Relaxed structures from a DFT study of Ir on C's site in C (Fd-3m)

They can include metastable forms and reference structures, such as a clean host or a free molecule. Learned potentials proposed many of the starting structures, and made any amorphous part.

A periodic cell (C127Ir, charge -1), relaxed in r2SCAN:
128
Lattice="7.1195 -7.1195 0 7.1195 0 7.1195 0 -7.1195 7.1195" pbc="T T T"
C 4.883 -3.991 1.323
C 3.156 -2.269 1.325
C 6.552 -5.656 1.414
C 1.612 -0.759 1.65
C 5.756 -6.655 2.241
C 4.001 -4.895 2.22
C 2.227 -3.135 2.228
C 7.581 -8.526 2.292
C 6.678 -7.573 3.118
C 4.88 -5.788 3.125
C 8.46 -5.786 3.119
C 3.117 -4.011 3.107
C 6.678 -3.986 3.127
C 4.901 -2.225 3.108
C 1.326 -2.279 3.162
C 3.158 -0.44 3.154
C 7.571 -10.254 4.017
C 5.784 -8.454 4.004
C 9.347 -8.464 4.019
C 4.007 -6.672 3.996
C 7.564 -6.678 4.002
C 2.226 -4.893 3.99
C 5.783 -4.894 4.004
C 4.005 -3.116 3.999
C 6.677 -9.348 4.892
C 4.895 -7.567 4.89
C 8.457 -7.566 4.896
C 3.136 -5.786 4.864
C 6.676 -5.786 4.89
C 10.238 -5.786 4.892
C 1.327 -3.985 4.867
C 4.898 -4.006 4.889
C 8.458 -4.007 4.889
C 3.117 -2.224 4.894
C 6.678 -2.244 4.868
C 4.883 -0.439 4.873
C 7.575 -11.97 5.733
C 2.246 -6.645 5.732
C 5.783 -10.23 5.779
C 9.345 -10.228 5.776
C 4.003 -8.452 5.779
C 7.563 -8.454 5.78
C 11.121 -8.456 5.778
C 5.783 -6.676 5.779
C 9.343 -6.675 5.78
C 4.01 -4.892 5.774
C 7.564 -4.896 5.779
C 5.783 -3.121 5.776
C 1.42 -5.625 6.504
C 6.548 -0.53 6.533
C 6.675 -11.115 6.664
C 4.895 -9.346 6.669
C 8.456 -9.341 6.668
C 3.116 -7.565 6.67
C 6.674 -7.565 6.669
C 10.235 -7.564 6.669
C 4.894 -5.785 6.669
C 8.456 -5.785 6.669
C 12.012 -5.784 6.667
C 3.136 -3.982 6.668
C 6.676 -4.007 6.669
C 10.238 -4.008 6.669
C 4.88 -2.242 6.671
C 8.459 -2.235 6.669
C 9.365 -11.971 7.528
C 12.875 -8.476 7.538
C 5.756 -11.983 7.568
C 4.018 -10.251 7.562
C 7.562 -10.228 7.556
C 11.126 -10.233 7.554
C 2.283 -8.525 7.574
C 5.783 -8.454 7.558
C 9.344 -8.453 7.558
C 4.001 -6.676 7.559
C 7.563 -6.675 7.558
C 11.122 -6.673 7.556
C 5.783 -4.896 7.559
C 9.343 -4.897 7.558
C 7.564 -3.119 7.561
Ir 7.737 -13.925 7.679
C 8.453 -11.113 8.442
C 6.675 -9.342 8.447
C 10.237 -9.343 8.447
C 4.897 -7.566 8.449
C 8.456 -7.565 8.447
C 12.011 -7.56 8.444
C 3.115 -5.787 8.449
C 6.674 -5.786 8.448
C 10.235 -5.786 8.447
C 8.456 -4.013 8.45
C 4.895 -4.007 8.45
C 6.678 -2.233 8.456
C 11.122 -12.015 9.335
C 5.783 -10.229 9.339
C 9.342 -10.232 9.335
C 12.903 -10.24 9.337
C 4.018 -8.461 9.345
C 7.564 -8.454 9.336
C 11.125 -8.452 9.335
C 5.783 -6.675 9.336
C 9.344 -6.675 9.336
C 7.563 -4.897 9.336
C 9.403 -13.812 9.41
C 7.548 -11.981 9.362
C 10.233 -11.125 10.227
C 8.456 -9.344 10.226
C 12.016 -9.344 10.227
C 6.675 -7.565 10.224
C 10.237 -7.564 10.225
C 4.895 -5.786 10.228
C 8.456 -5.785 10.223
C 6.677 -4.008 10.23
C 11.138 -13.798 11.135
C 9.342 -12.015 11.123
C 12.902 -12.015 11.112
C 7.562 -10.235 11.117
C 11.122 -10.234 11.116
C 5.783 -8.457 11.112
C 9.342 -8.453 11.113
C 7.561 -6.673 11.11
C 12.014 -11.124 12.007
C 10.233 -9.344 12.007
C 8.453 -7.559 11.994
C 6.675 -5.781 11.997
C 12.874 -13.804 12.863
C 11.121 -12.016 12.899
C 9.341 -10.239 12.897
C 7.547 -8.478 12.861

A periodic cell (C127Ir, charge -1, atomic moments summing to 1.4 μB), relaxed in r2SCAN:
128
Lattice="7.1195 -7.1195 0 7.1195 0 7.1195 0 -7.1195 7.1195" pbc="T T T"
C 4.873 -3.984 1.327
C 3.149 -2.259 1.328
C 6.506 -5.657 1.467
C 1.531 -0.648 1.535
C 3.998 -4.896 2.224
C 2.23 -3.127 2.226
C 7.592 -8.5 2.265
C 5.744 -6.661 2.254
C 6.681 -7.569 3.114
C 4.872 -5.794 3.136
C 8.457 -5.793 3.115
C 3.116 -4.011 3.109
C 6.676 -3.988 3.131
C 1.333 -2.259 3.142
C 4.901 -2.228 3.11
C 3.149 -0.445 3.142
C 7.576 -10.238 4.001
C 5.789 -8.457 4.003
C 9.35 -8.462 4.011
C 4.009 -6.674 3.996
C 7.565 -6.679 4.003
C 2.23 -4.894 3.991
C 5.781 -4.897 4.008
C 4.006 -3.118 4.001
C 6.679 -9.349 4.89
C 4.9 -7.568 4.89
C 8.457 -7.568 4.894
C 3.15 -5.792 4.86
C 6.677 -5.788 4.892
C 10.236 -5.788 4.89
C 1.333 -3.977 4.86
C 4.901 -4.009 4.892
C 8.457 -4.008 4.891
C 3.116 -2.226 4.894
C 6.677 -2.248 4.87
C 4.873 -0.442 4.867
C 7.592 -11.975 5.736
C 2.273 -6.654 5.735
C 5.789 -10.237 5.782
C 9.349 -10.228 5.777
C 4.011 -8.456 5.782
C 7.565 -8.458 5.781
C 11.118 -8.46 5.778
C 5.787 -6.678 5.781
C 9.344 -6.678 5.781
C 4.016 -4.894 5.776
C 7.565 -4.898 5.781
C 5.782 -3.124 5.78
C 1.532 -5.589 6.467
C 6.508 -0.578 6.537
C 6.681 -11.126 6.669
C 4.899 -9.35 6.67
C 8.457 -9.345 6.671
C 3.128 -7.568 6.67
C 6.678 -7.569 6.671
C 10.233 -7.568 6.671
C 4.901 -5.787 6.67
C 8.457 -5.788 6.671
C 12.006 -5.788 6.671
C 3.149 -3.978 6.674
C 6.677 -4.008 6.671
C 10.236 -4.007 6.671
C 4.873 -2.252 6.676
C 8.456 -2.231 6.676
C 9.392 -11.973 7.536
C 12.865 -8.489 7.543
Ir 7.625 -13.799 7.558
C 5.745 -11.986 7.578
C 4.009 -10.242 7.564
C 7.565 -10.238 7.559
C 11.128 -10.233 7.558
C 2.273 -8.502 7.585
C 5.787 -8.459 7.56
C 9.344 -8.458 7.561
C 4.01 -6.678 7.561
C 7.565 -6.678 7.56
C 11.12 -6.678 7.561
C 5.787 -4.898 7.561
C 9.344 -4.898 7.56
C 7.565 -3.119 7.562
C 8.457 -11.124 8.445
C 6.678 -9.347 8.45
C 10.236 -9.348 8.451
C 4.901 -7.568 8.451
C 8.457 -7.568 8.45
C 12.005 -7.568 8.451
C 3.128 -5.787 8.451
C 6.678 -5.788 8.451
C 10.233 -5.788 8.45
C 4.9 -4.007 8.451
C 8.457 -4.01 8.451
C 6.682 -2.23 8.452
C 11.13 -12.019 9.339
C 5.782 -10.231 9.341
C 9.342 -10.238 9.339
C 12.909 -10.238 9.339
C 4.017 -8.462 9.345
C 7.566 -8.458 9.34
C 11.12 -8.457 9.34
C 5.787 -6.678 9.341
C 9.344 -6.678 9.34
C 7.565 -4.898 9.34
C 9.393 -13.822 9.386
C 7.543 -11.99 9.368
C 10.236 -11.129 10.229
C 8.457 -9.348 10.231
C 12.018 -9.347 10.23
C 6.678 -7.567 10.229
C 10.236 -7.568 10.231
C 4.899 -5.787 10.232
C 8.457 -5.788 10.227
C 6.679 -4.007 10.231
C 11.129 -13.802 11.125
C 9.342 -12.019 11.121
C 12.908 -12.018 11.119
C 7.561 -10.237 11.12
C 11.124 -10.237 11.12
C 5.782 -8.458 11.114
C 9.342 -8.456 11.12
C 7.566 -6.676 11.119
C 12.017 -11.128 12.01
C 10.235 -9.347 12.012
C 8.457 -7.563 12.006
C 6.681 -5.786 12.007
C 12.865 -13.815 12.867
C 11.12 -12.018 12.901
C 9.341 -10.237 12.902
C 7.543 -8.484 12.872

A periodic cell (C127Ir, charge +1), relaxed in r2SCAN:
128
Lattice="7.1195 -7.1195 0 7.1195 0 7.1195 0 -7.1195 7.1195" pbc="T T T"
C 4.868 -3.976 1.337
C 3.141 -2.249 1.338
C 6.512 -5.619 1.501
C 1.493 -0.6 1.49
C 3.995 -4.891 2.228
C 2.228 -3.123 2.229
C 7.584 -8.499 2.27
C 5.74 -6.661 2.269
C 6.679 -7.564 3.127
C 4.868 -5.783 3.143
C 8.455 -5.788 3.127
C 3.115 -4.005 3.114
C 6.671 -3.978 3.142
C 1.337 -2.252 3.142
C 4.896 -2.224 3.114
C 3.142 -0.447 3.14
C 7.566 -10.235 4.005
C 5.784 -8.455 4.008
C 9.347 -8.458 4.013
C 4.002 -6.673 4.006
C 7.564 -6.675 4.012
C 2.228 -4.89 3.995
C 5.78 -4.892 4.015
C 4.004 -3.115 4.005
C 6.677 -9.343 4.896
C 4.897 -7.563 4.896
C 8.457 -7.566 4.899
C 3.14 -5.781 4.87
C 6.676 -5.785 4.899
C 10.234 -5.785 4.896
C 1.337 -3.979 4.869
C 4.896 -4.006 4.896
C 8.455 -4.006 4.896
C 6.671 -2.251 4.868
C 3.115 -2.224 4.895
C 4.869 -0.446 4.866
C 7.582 -11.969 5.74
C 2.266 -6.66 5.744
C 5.784 -10.231 5.784
C 9.347 -10.225 5.78
C 4.008 -8.454 5.784
C 7.564 -8.453 5.786
C 11.114 -8.457 5.781
C 5.785 -6.675 5.786
C 9.343 -6.674 5.786
C 4.014 -4.891 5.781
C 7.564 -4.896 5.786
C 5.78 -3.125 5.782
C 1.493 -5.628 6.519
C 6.513 -0.61 6.51
C 6.678 -11.112 6.676
C 4.897 -9.343 6.675
C 8.456 -9.341 6.674
C 3.128 -7.562 6.676
C 6.676 -7.564 6.675
C 10.231 -7.565 6.674
C 4.9 -5.784 6.674
C 8.455 -5.785 6.675
C 12.002 -5.786 6.675
C 3.14 -3.98 6.671
C 6.675 -4.009 6.675
C 10.234 -4.005 6.675
C 4.868 -2.253 6.672
C 8.455 -2.237 6.678
Ir 7.55 -13.795 7.564
C 5.741 -11.971 7.577
C 9.385 -11.974 7.551
C 4.003 -10.234 7.565
C 7.564 -10.227 7.564
C 11.122 -10.235 7.564
C 2.266 -8.494 7.578
C 5.785 -8.453 7.564
C 9.342 -8.453 7.564
C 12.86 -8.498 7.553
C 4.011 -6.675 7.564
C 7.564 -6.674 7.564
C 11.116 -6.674 7.564
C 5.785 -4.896 7.565
C 9.342 -4.896 7.564
C 7.564 -3.121 7.565
C 8.455 -11.111 8.452
C 6.675 -9.34 8.455
C 10.234 -9.342 8.453
C 4.9 -7.565 8.455
C 8.454 -7.563 8.453
C 12.002 -7.561 8.452
C 3.128 -5.786 8.453
C 6.676 -5.785 8.454
C 10.231 -5.784 8.455
C 4.897 -4.006 8.454
C 8.457 -4.008 8.456
C 6.679 -2.237 8.454
C 11.127 -12.013 9.345
C 5.78 -10.224 9.348
C 9.345 -10.23 9.344
C 12.903 -10.238 9.345
C 4.013 -8.458 9.348
C 7.564 -8.453 9.342
C 11.12 -8.454 9.344
C 5.785 -6.674 9.343
C 9.342 -6.674 9.343
C 7.564 -4.896 9.343
C 9.386 -13.809 9.385
C 7.556 -11.973 9.385
C 10.235 -11.124 10.234
C 8.455 -9.343 10.233
C 12.016 -9.343 10.233
C 6.675 -7.565 10.23
C 10.234 -7.562 10.233
C 4.897 -5.785 10.233
C 8.456 -5.783 10.231
C 6.677 -4.006 10.233
C 11.123 -13.795 11.124
C 9.344 -12.013 11.127
C 12.903 -12.014 11.121
C 7.565 -10.234 11.124
C 11.123 -10.233 11.124
C 5.78 -8.457 11.114
C 9.345 -8.454 11.12
C 7.564 -6.675 11.117
C 12.016 -11.124 12.014
C 10.234 -9.343 12.015
C 8.455 -7.561 12.001
C 6.679 -5.786 12.002
C 12.86 -13.807 12.861
C 11.12 -12.013 12.903
C 9.344 -10.238 12.904
C 7.556 -8.495 12.864

A periodic cell (C127Ir, charge -3, atomic moments summing to 1.3 μB), relaxed in r2SCAN:
128
Lattice="7.1195 -7.1195 0 7.1195 0 7.1195 0 -7.1195 7.1195" pbc="T T T"
C 4.872 -3.984 1.326
C 3.14 -2.255 1.328
C 6.515 -5.646 1.481
C 1.508 -0.669 1.562
C 3.997 -4.895 2.224
C 2.222 -3.124 2.229
C 7.584 -8.495 2.264
C 5.756 -6.651 2.251
C 6.678 -7.567 3.113
C 4.871 -5.793 3.135
C 8.456 -5.787 3.118
C 3.111 -4.01 3.108
C 6.68 -3.984 3.133
C 1.324 -2.262 3.148
C 4.896 -2.224 3.111
C 3.143 -0.44 3.143
C 7.579 -10.234 4.001
C 5.785 -8.452 4.006
C 9.342 -8.461 4.011
C 4.006 -6.668 3.995
C 7.563 -6.675 4.003
C 2.223 -4.889 3.994
C 5.778 -4.892 4.008
C 3.999 -3.115 4.003
C 6.677 -9.346 4.891
C 4.893 -7.566 4.892
C 8.453 -7.564 4.895
C 3.144 -5.792 4.861
C 6.673 -5.786 4.893
C 10.238 -5.786 4.894
C 1.324 -3.967 4.855
C 4.896 -4.007 4.895
C 8.457 -4.004 4.891
C 3.111 -2.221 4.897
C 6.68 -2.247 4.872
C 4.871 -0.438 4.87
C 7.584 -11.973 5.74
C 2.253 -6.649 5.736
C 5.786 -10.231 5.785
C 9.342 -10.226 5.776
C 4.004 -8.45 5.787
C 7.563 -8.454 5.784
C 11.117 -8.455 5.782
C 5.78 -6.674 5.783
C 9.341 -6.675 5.782
C 4.006 -4.891 5.777
C 7.563 -4.894 5.782
C 5.778 -3.12 5.779
C 1.523 -5.55 6.431
C 6.516 -0.587 6.528
C 6.677 -11.126 6.67
C 4.893 -9.346 6.671
C 8.452 -9.342 6.674
C 3.108 -7.565 6.673
C 6.673 -7.565 6.672
C 10.233 -7.564 6.673
C 4.891 -5.784 6.672
C 8.454 -5.783 6.671
C 12.017 -5.789 6.676
C 3.142 -3.974 6.679
C 6.673 -4.005 6.673
C 10.238 -4.008 6.673
C 4.873 -2.247 6.68
C 8.456 -2.23 6.673
C 9.372 -11.969 7.536
C 12.877 -8.48 7.537
Ir 7.691 -13.784 7.553
C 5.758 -11.99 7.588
C 4.005 -10.241 7.568
C 7.562 -10.236 7.562
C 11.125 -10.227 7.557
C 2.251 -8.499 7.59
C 5.78 -8.455 7.563
C 9.341 -8.455 7.562
C 3.995 -6.675 7.562
C 7.562 -6.675 7.562
C 11.123 -6.675 7.562
C 5.78 -4.895 7.562
C 9.341 -4.895 7.562
C 7.562 -3.114 7.563
C 12.017 -7.561 8.449
C 8.456 -11.12 8.452
C 6.673 -9.345 8.452
C 10.238 -9.342 8.452
C 4.891 -7.565 8.453
C 8.454 -7.567 8.454
C 3.108 -5.785 8.451
C 6.672 -5.785 8.452
C 10.233 -5.785 8.452
C 4.892 -4.004 8.453
C 8.452 -4.008 8.451
C 6.678 -2.224 8.454
C 11.123 -12.019 9.338
C 5.778 -10.23 9.346
C 9.338 -10.231 9.338
C 12.905 -10.238 9.339
C 4.006 -8.459 9.347
C 7.563 -8.456 9.343
C 11.126 -8.449 9.336
C 5.78 -6.676 9.342
C 9.341 -6.675 9.342
C 7.563 -4.896 9.341
C 9.371 -13.822 9.387
C 7.539 -11.989 9.37
C 10.233 -11.125 10.232
C 8.457 -9.346 10.234
C 12.016 -9.344 10.231
C 6.673 -7.565 10.232
C 10.238 -7.564 10.23
C 4.892 -5.784 10.233
C 8.453 -5.787 10.229
C 6.677 -4.004 10.233
C 11.125 -13.801 11.129
C 9.338 -12.019 11.125
C 12.905 -12.018 11.118
C 7.562 -10.235 11.122
C 11.122 -10.234 11.122
C 5.778 -8.458 11.117
C 9.338 -8.451 11.119
C 7.563 -6.675 11.122
C 12.016 -11.126 12.012
C 10.233 -9.344 12.012
C 8.456 -7.564 12.007
C 6.678 -5.783 12.012
C 12.876 -13.819 12.875
C 11.126 -12.021 12.908
C 9.338 -10.238 12.906
C 7.539 -8.481 12.875

A periodic cell (C127Ir, charge -2, atomic moments summing to 0.7 μB), relaxed in r2SCAN:
128
Lattice="7.1195 -7.1195 0 7.1195 0 7.1195 0 -7.1195 7.1195" pbc="T T T"
C 4.874 -3.988 1.33
C 3.137 -2.252 1.333
C 6.528 -5.7 1.466
C 1.467 -0.622 1.521
C 3.996 -4.896 2.225
C 2.223 -3.123 2.227
C 7.582 -8.493 2.263
C 5.747 -6.663 2.257
C 6.676 -7.57 3.119
C 4.875 -5.796 3.134
C 8.454 -5.793 3.12
C 3.112 -4.009 3.109
C 6.674 -3.99 3.134
C 1.325 -2.251 3.139
C 4.895 -2.227 3.113
C 3.139 -0.443 3.142
C 7.573 -10.223 3.992
C 5.784 -8.455 4.008
C 9.343 -8.458 4.012
C 4.013 -6.673 3.989
C 7.561 -6.679 4.007
C 2.224 -4.89 3.99
C 5.779 -4.897 4.011
C 4.001 -3.117 4.004
C 1.325 -3.959 4.847
C 6.675 -9.345 4.893
C 4.894 -7.566 4.893
C 8.451 -7.565 4.898
C 3.151 -5.794 4.854
C 6.673 -5.787 4.896
C 10.233 -5.788 4.895
C 4.897 -4.008 4.896
C 8.453 -4.006 4.895
C 3.112 -2.222 4.896
C 6.674 -2.245 4.877
C 4.871 -0.441 4.872
C 7.583 -11.963 5.726
C 2.277 -6.658 5.725
C 5.784 -10.234 5.786
C 9.343 -10.222 5.777
C 4.005 -8.454 5.789
C 7.561 -8.456 5.786
C 11.115 -8.456 5.782
C 5.781 -6.676 5.786
C 9.339 -6.677 5.785
C 4.012 -4.892 5.779
C 7.561 -4.897 5.785
C 5.779 -3.122 5.784
C 1.599 -5.5 6.379
C 6.52 -0.571 6.569
C 6.678 -11.128 6.669
C 4.894 -9.348 6.673
C 8.452 -9.342 6.674
C 3.115 -7.568 6.672
C 6.672 -7.567 6.674
C 10.231 -7.566 6.675
C 4.894 -5.786 6.674
C 8.453 -5.787 6.674
C 12.007 -5.791 6.676
C 3.151 -3.966 6.681
C 6.673 -4.007 6.675
C 10.233 -4.007 6.675
C 4.875 -2.244 6.682
C 8.451 -2.23 6.681
Ir 7.7 -13.704 7.471
C 9.396 -11.961 7.544
C 12.869 -8.483 7.547
C 5.751 -11.999 7.586
C 4.004 -10.24 7.569
C 7.562 -10.239 7.562
C 11.132 -10.221 7.561
C 2.251 -8.495 7.595
C 5.781 -8.457 7.564
C 9.339 -8.457 7.564
C 3.999 -6.676 7.564
C 7.561 -6.676 7.564
C 11.117 -6.678 7.564
C 5.781 -4.897 7.564
C 9.34 -4.896 7.564
C 7.561 -3.117 7.566
C 8.456 -11.127 8.451
C 6.674 -9.348 8.452
C 10.234 -9.345 8.453
C 4.893 -7.566 8.453
C 8.453 -7.567 8.454
C 12.007 -7.567 8.454
C 3.116 -5.783 8.456
C 6.672 -5.786 8.454
C 10.231 -5.787 8.453
C 4.894 -4.004 8.454
C 8.452 -4.009 8.453
C 6.676 -2.227 8.457
C 11.126 -12.02 9.342
C 5.779 -10.232 9.345
C 9.337 -10.235 9.343
C 12.903 -10.238 9.342
C 4.008 -8.46 9.348
C 7.561 -8.457 9.343
C 11.117 -8.455 9.342
C 5.781 -6.677 9.343
C 9.338 -6.677 9.343
C 7.561 -4.897 9.342
C 9.371 -13.825 9.385
C 7.539 -11.999 9.374
C 10.231 -11.127 10.233
C 8.454 -9.347 10.234
C 12.013 -9.346 10.234
C 6.673 -7.566 10.234
C 10.233 -7.565 10.232
C 4.894 -5.786 10.234
C 8.452 -5.787 10.229
C 6.676 -4.003 10.232
C 11.124 -13.801 11.128
C 9.338 -12.019 11.126
C 12.903 -12.017 11.119
C 7.557 -10.237 11.124
C 11.119 -10.237 11.124
C 5.778 -8.457 11.118
C 9.337 -8.456 11.121
C 7.562 -6.675 11.124
C 12.014 -11.127 12.014
C 10.231 -9.345 12.015
C 8.456 -7.565 12.01
C 6.676 -5.782 12.011
C 12.87 -13.817 12.88
C 11.12 -12.019 12.906
C 9.338 -10.236 12.907
C 7.537 -8.482 12.882

A periodic cell (C127Ir, charge -2, atomic moments summing to 2.1 μB), relaxed in r2SCAN:
128
Lattice="7.1195 -7.1195 0 7.1195 0 7.1195 0 -7.1195 7.1195" pbc="T T T"
C 4.868 -3.977 1.326
C 3.143 -2.252 1.327
C 6.49 -5.608 1.511
C 1.517 -0.631 1.52
C 3.996 -4.891 2.226
C 2.227 -3.123 2.227
C 7.59 -8.491 2.26
C 5.746 -6.651 2.257
C 6.678 -7.563 3.114
C 4.868 -5.791 3.141
C 8.456 -5.786 3.117
C 3.113 -4.007 3.111
C 6.682 -3.978 3.139
C 1.33 -2.253 3.141
C 4.899 -2.222 3.11
C 3.143 -0.439 3.14
C 7.575 -10.234 4.002
C 5.787 -8.453 4.004
C 9.347 -8.459 4.01
C 4.004 -6.669 4.001
C 7.564 -6.674 4.003
C 2.227 -4.891 3.995
C 5.779 -4.892 4.009
C 4.006 -3.115 4.002
C 6.677 -9.345 4.892
C 4.896 -7.565 4.891
C 8.455 -7.564 4.894
C 3.143 -5.792 4.865
C 6.675 -5.784 4.893
C 10.236 -5.786 4.892
C 1.329 -3.977 4.864
C 4.898 -4.008 4.896
C 8.457 -4.004 4.891
C 6.682 -2.252 4.866
C 3.113 -2.224 4.895
C 4.868 -0.438 4.864
C 7.589 -11.978 5.746
C 2.259 -6.649 5.744
C 5.787 -10.233 5.784
C 9.346 -10.228 5.778
C 4.006 -8.452 5.785
C 7.565 -8.454 5.783
C 11.116 -8.458 5.778
C 5.784 -6.674 5.782
C 9.343 -6.675 5.783
C 4.01 -4.892 5.779
C 7.564 -4.895 5.782
C 5.78 -3.122 5.779
C 1.516 -5.6 6.485
C 6.491 -0.621 6.495
C 6.678 -11.123 6.674
C 4.895 -9.346 6.672
C 8.455 -9.343 6.673
C 3.119 -7.565 6.672
C 6.675 -7.565 6.672
C 10.234 -7.565 6.671
C 4.897 -5.785 6.673
C 8.455 -5.784 6.671
C 12.01 -5.786 6.673
C 3.143 -3.978 6.679
C 6.675 -4.006 6.672
C 10.236 -4.005 6.673
C 4.869 -2.253 6.679
C 8.456 -2.23 6.673
C 9.379 -11.977 7.537
C 12.866 -8.489 7.539
Ir 7.577 -13.795 7.56
C 5.746 -11.98 7.586
C 4.003 -10.236 7.567
C 7.564 -10.235 7.563
C 11.123 -10.233 7.557
C 2.26 -8.493 7.588
C 5.784 -8.455 7.562
C 9.343 -8.454 7.562
C 4.003 -6.675 7.562
C 7.563 -6.675 7.562
C 11.121 -6.675 7.562
C 5.784 -4.895 7.562
C 9.343 -4.896 7.562
C 7.564 -3.115 7.561
C 8.456 -11.12 8.452
C 6.676 -9.344 8.452
C 10.237 -9.345 8.451
C 4.897 -7.565 8.452
C 8.455 -7.566 8.453
C 12.01 -7.563 8.451
C 3.119 -5.785 8.452
C 6.675 -5.785 8.453
C 10.234 -5.784 8.453
C 4.896 -4.004 8.453
C 8.455 -4.006 8.452
C 6.678 -2.227 8.45
C 11.126 -12.017 9.339
C 5.78 -10.228 9.345
C 9.341 -10.233 9.339
C 12.907 -10.236 9.34
C 4.011 -8.458 9.345
C 7.565 -8.455 9.342
C 11.122 -8.451 9.339
C 5.784 -6.675 9.342
C 9.343 -6.674 9.341
C 7.565 -4.895 9.341
C 9.379 -13.82 9.38
C 7.541 -11.979 9.377
C 10.235 -11.125 10.232
C 8.457 -9.345 10.233
C 12.017 -9.343 10.23
C 6.675 -7.565 10.231
C 10.236 -7.563 10.232
C 4.895 -5.785 10.233
C 8.455 -5.785 10.23
C 6.678 -4.005 10.233
C 11.123 -13.8 11.123
C 9.341 -12.018 11.123
C 12.906 -12.016 11.12
C 7.565 -10.235 11.122
C 11.125 -10.234 11.122
C 5.779 -8.458 11.115
C 9.341 -8.451 11.12
C 7.564 -6.675 11.122
C 12.016 -11.126 12.013
C 10.235 -9.345 12.012
C 8.456 -7.564 12.007
C 6.678 -5.787 12.01
C 12.866 -13.818 12.867
C 11.122 -12.018 12.905
C 9.341 -10.236 12.905
C 7.541 -8.489 12.866

A periodic cell (C127Ir, atomic moments summing to 0.7 μB), relaxed in r2SCAN:
128
Lattice="7.1195 -7.1195 0 7.1195 0 7.1195 0 -7.1195 7.1195" pbc="T T T"
C 4.875 -3.984 1.333
C 3.143 -2.255 1.338
C 6.537 -5.651 1.47
C 1.491 -0.656 1.55
C 3.999 -4.893 2.226
C 2.226 -3.128 2.232
C 7.577 -8.512 2.284
C 5.751 -6.66 2.258
C 6.676 -7.567 3.128
C 4.876 -5.787 3.136
C 8.453 -5.79 3.13
C 3.117 -4.008 3.112
C 6.675 -3.982 3.138
C 4.898 -2.225 3.115
C 3.143 -0.447 3.147
C 1.33 -2.261 3.152
C 7.568 -10.234 4.005
C 5.781 -8.454 4.01
C 9.346 -8.461 4.019
C 4.006 -6.67 4
C 7.561 -6.677 4.014
C 2.226 -4.888 3.992
C 5.781 -4.892 4.011
C 4.005 -3.115 4.005
C 6.675 -9.343 4.896
C 4.893 -7.563 4.896
C 8.455 -7.566 4.901
C 3.143 -5.782 4.863
C 6.672 -5.784 4.899
C 10.235 -5.786 4.897
C 1.329 -3.968 4.859
C 4.898 -4.005 4.895
C 8.454 -4.007 4.897
C 3.117 -2.222 4.897
C 6.675 -2.247 4.871
C 4.875 -0.442 4.874
C 7.577 -11.957 5.727
C 2.26 -6.648 5.731
C 5.78 -10.229 5.784
C 9.345 -10.221 5.777
C 4 -8.453 5.786
C 7.561 -8.453 5.787
C 11.118 -8.455 5.783
C 5.782 -6.674 5.787
C 9.342 -6.675 5.787
C 4.012 -4.888 5.778
C 7.562 -4.897 5.787
C 5.781 -3.121 5.782
C 1.489 -5.575 6.462
C 6.537 -0.578 6.539
C 6.675 -11.111 6.671
C 4.893 -9.342 6.676
C 8.455 -9.339 6.673
C 3.115 -7.56 6.678
C 6.673 -7.563 6.675
C 10.233 -7.564 6.675
C 4.894 -5.783 6.673
C 8.454 -5.786 6.676
C 12.008 -5.786 6.676
C 3.142 -3.974 6.672
C 6.672 -4.008 6.675
C 10.234 -4.007 6.676
C 4.875 -2.245 6.677
C 8.453 -2.239 6.679
C 9.378 -11.962 7.54
Ir 7.647 -13.791 7.563
C 5.752 -11.981 7.578
C 4.005 -10.238 7.568
C 7.561 -10.226 7.562
C 11.125 -10.23 7.561
C 2.26 -8.507 7.59
C 5.782 -8.452 7.564
C 9.342 -8.452 7.564
C 12.871 -8.487 7.551
C 4.002 -6.675 7.564
C 7.561 -6.674 7.564
C 11.12 -6.674 7.564
C 5.782 -4.897 7.564
C 9.342 -4.897 7.565
C 7.561 -3.123 7.567
C 8.453 -11.109 8.45
C 6.672 -9.34 8.455
C 10.234 -9.342 8.453
C 4.894 -7.566 8.456
C 8.454 -7.563 8.453
C 12.008 -7.562 8.453
C 3.116 -5.789 8.45
C 6.673 -5.785 8.454
C 10.233 -5.784 8.454
C 4.893 -4.006 8.453
C 8.455 -4.01 8.456
C 6.676 -2.238 8.457
C 11.12 -12.015 9.343
C 5.78 -10.228 9.347
C 9.342 -10.229 9.343
C 12.9 -10.239 9.345
C 7.562 -8.452 9.341
C 11.121 -8.453 9.344
C 5.782 -6.674 9.342
C 9.342 -6.674 9.342
C 7.561 -4.896 9.342
C 9.38 -13.82 9.398
C 7.551 -11.979 9.38
C 4.013 -8.46 9.351
C 10.231 -11.125 10.234
C 8.453 -9.342 10.232
C 12.013 -9.344 10.235
C 6.672 -7.564 10.23
C 10.235 -7.562 10.232
C 4.893 -5.786 10.232
C 8.455 -5.783 10.228
C 6.675 -4.006 10.233
C 11.125 -13.798 11.129
C 9.342 -12.015 11.129
C 12.9 -12.014 11.118
C 7.563 -10.234 11.124
C 11.119 -10.234 11.124
C 5.78 -8.456 11.118
C 9.342 -8.453 11.119
C 7.561 -6.672 11.115
C 12.013 -11.124 12.014
C 10.23 -9.343 12.015
C 8.453 -7.559 11.999
C 6.675 -5.781 12
C 12.871 -13.808 12.87
C 11.121 -12.015 12.905
C 9.342 -10.239 12.905
C 7.551 -8.489 12.869
